Relaxed structures: CaYPS

In CaYPS, every P atom was replaced by As or Sb. Each began in the structure of CaYPS, and the atoms and the lattice relaxed within its symmetry.

CaYSbS (R3m), relaxed in PBEsol (Quantum ESPRESSO):
{"group": "R3m", "cell": {"a": 4.149, "c": 20.641}, "sites": [["Ca", "3a", 0, 0, 0.9923], ["S", "3a", 0, 0, 0.2449], ["Sb", "3a", 0, 0, 0.7506], ["Y", "3a", 0, 0, 0.5041]]}

CaYAsS (R3m), held on the lattice of CaYPS, relaxed in r2SCAN (VASP):
{"group": "R3m", "cell": {"a": 4.035, "c": 19.897}, "sites": [["As", "3a", 0, 0, 0.7514], ["Ca", "3a", 0, 0, 0.9982], ["S", "3a", 0, 0, 0.2456], ["Y", "3a", 0, 0, 0.4967]]}

CaYAsS (R3m), held on the lattice of CaYPS, relaxed in PBEsol (Quantum ESPRESSO):
{"group": "R3m", "cell": {"a": 3.982, "c": 19.624}, "sites": [["As", "3a", 0, 0, 0.2491], ["Ca", "3a", 0, 0, 0.0025], ["S", "3a", 0, 0, 0.7541], ["Y", "3a", 0, 0, 0.5024]]}
